Relaxed structures: BaPt3

One point defect at a time was put into BaPt3: Pt vacancy (site 2 of 3); Pt vacancy (site 3 of 3). The perfect cell has 36 atoms. Its lattice was held, and the atoms relaxed.

A neutral Pt vacancy (site 2 of 3) in BaPt3 (C2/m), 36-atom cell, relaxed in r2SCAN:
35
Lattice="2.8091 -1.6218 -8.93 -8.4272 4.8654 0.0001 8.4273 4.8656 0" pbc="T T T"
Pt -0.03 0.017 -8.884
Pt 2.811 4.84 -8.884
Pt -2.785 4.877 -8.884
Pt 1.405 0.805 -6.777
Pt 4.213 0.803 -6.775
Pt 8.432 3.246 -6.777
Pt 2.809 3.254 -6.753
Pt -1.413 5.671 -6.753
Pt 1.411 5.681 -6.775
Pt -1.418 0.818 -6.718
Pt -2.813 3.221 -6.734
Pt 4.232 5.691 -6.734
Ba -5.625 3.248 -5.182
Ba 0.007 3.246 -5.164
Ba 5.619 3.237 -5.164
Pt -2.791 1.611 -4.458
Pt 2.81 1.644 -4.48
Pt -0.019 6.476 -4.48
Ba 0.007 -0.004 -3.775
Ba -2.82 4.853 -3.773
Ba 2.814 4.881 -3.773
Pt -1.405 2.425 -2.158
Pt 1.411 2.43 -2.163
Pt 4.205 2.432 -2.173
Pt -4.251 2.454 -2.173
Pt -5.619 4.825 -2.174
Pt -0.004 4.873 -2.173
Pt 5.625 4.87 -2.158
Pt -1.399 7.294 -2.163
Pt 1.44 7.319 -2.174
Pt 5.607 3.23 -0.048
Pt 0.007 3.261 -0.048
Ba -8.32 4.804 -0.008
Ba -2.917 4.802 0.001
Ba 2.81 4.991 0.001

A neutral Pt vacancy (site 2 of 3) in BaPt3 (C2/m), 36-atom cell, relaxed in PBEsol:
35
Lattice="2.7755 -1.6025 -8.8719 -8.3259 4.807 0.0003 8.3262 4.8075 -0.0001" pbc="T T T"
Pt -0.01 0.006 -8.834
Pt 5.573 0.029 -8.833
Pt 2.761 4.773 -8.833
Pt -1.398 0.807 -6.679
Pt 1.39 0.793 -6.72
Pt 4.163 0.795 -6.718
Pt -2.78 3.187 -6.693
Pt 2.773 3.213 -6.697
Pt 8.334 3.208 -6.72
Pt -1.395 5.606 -6.697
Pt 1.393 5.611 -6.718
Pt 4.176 5.621 -6.693
Ba -5.553 3.206 -5.137
Ba 0.003 3.205 -5.127
Ba 5.552 3.203 -5.127
Pt -2.759 1.593 -4.434
Pt 2.776 1.621 -4.444
Pt -0.015 6.4 -4.444
Ba 0.008 -0.004 -3.757
Ba -2.787 4.794 -3.756
Ba 2.781 4.824 -3.756
Pt -4.195 2.422 -2.162
Pt -1.386 2.397 -2.155
Pt 1.392 2.403 -2.158
Pt 4.158 2.405 -2.169
Pt -5.552 4.771 -2.16
Pt -0.004 4.811 -2.169
Pt 5.557 4.81 -2.155
Pt -1.385 7.207 -2.158
Pt 1.418 7.23 -2.16
Pt 0.006 3.221 -0.039
Pt 5.54 3.192 -0.04
Ba -8.217 4.744 -0.007
Ba -2.887 4.741 0.001
Ba 2.777 4.937 0

A neutral Pt vacancy (site 3 of 3) in BaPt3 (C2/m), 36-atom cell, relaxed in r2SCAN:
35
Lattice="2.8091 -1.6218 -8.93 -8.4272 4.8654 0.0001 8.4273 4.8656 0" pbc="T T T"
Ba 2.802 -1.618 -8.908
Ba -0.025 3.203 -8.919
Ba 5.641 3.286 -8.919
Pt -2.809 4.879 -8.872
Pt 2.798 4.859 -8.872
Pt -1.397 0.806 -6.862
Pt 1.414 0.804 -6.78
Pt -2.806 3.236 -6.75
Pt 8.438 3.239 -6.78
Pt 4.222 5.678 -6.75
Pt 4.211 0.798 -6.739
Pt 2.813 3.254 -6.733
Pt -1.412 5.668 -6.733
Pt 1.415 5.685 -6.739
Ba -5.622 3.246 -5.151
Ba 5.614 3.213 -5.167
Ba 0.024 3.263 -5.167
Pt -2.7 1.559 -4.48
Pt 2.807 1.649 -4.463
Pt -0.024 6.476 -4.463
Ba 0.009 -0.005 -3.825
Ba -2.882 4.721 -3.663
Ba 2.898 5.001 -3.663
Pt -1.345 2.364 -2.171
Pt 4.2 2.433 -2.181
Pt 1.436 2.522 -2.186
Pt 5.707 4.848 -2.171
Pt -5.74 4.902 -2.164
Pt -0.007 4.877 -2.181
Pt -1.466 7.227 -2.186
Pt 1.312 7.386 -2.164
Pt -5.691 3.286 -0.104
Pt -2.774 1.602 -0.021
Pt 0.03 3.279 -0.047
Pt -2.825 8.066 -0.047

A neutral Pt vacancy (site 3 of 3) in BaPt3 (C2/m), 36-atom cell, relaxed in PBEsol:
35
Lattice="2.7755 -1.6025 -8.8719 -8.3259 4.807 0.0003 8.3262 4.8075 -0.0001" pbc="T T T"
Ba -0.02 3.175 -8.858
Ba 5.567 3.238 -8.858
Ba -5.555 3.207 -8.849
Pt -2.774 4.821 -8.824
Pt 2.764 4.799 -8.824
Pt -1.379 0.796 -6.801
Pt 1.395 0.792 -6.728
Pt 4.162 0.786 -6.689
Pt -2.774 3.197 -6.704
Pt 2.779 3.215 -6.682
Pt 8.338 3.204 -6.728
Pt -1.394 5.6 -6.682
Pt 1.4 5.617 -6.689
Pt 4.17 5.611 -6.704
Ba -5.551 3.205 -5.106
Ba 0.022 3.222 -5.128
Ba 5.547 3.178 -5.128
Pt -2.668 1.54 -4.453
Pt 2.772 1.625 -4.435
Pt -0.021 6.401 -4.435
Ba 0.01 -0.006 -3.804
Ba -2.846 4.668 -3.647
Ba 2.861 4.938 -3.647
Pt -1.333 2.339 -2.168
Pt 4.151 2.406 -2.175
Pt 1.414 2.486 -2.178
Pt -5.668 4.84 -2.156
Pt -0.008 4.816 -2.175
Pt 5.634 4.793 -2.168
Pt -1.446 7.147 -2.178
Pt 1.3 7.297 -2.156
Pt -5.596 3.231 -0.1
Pt -2.755 1.591 -0.029
Pt 0.021 3.236 -0.039
Pt -2.792 7.979 -0.039
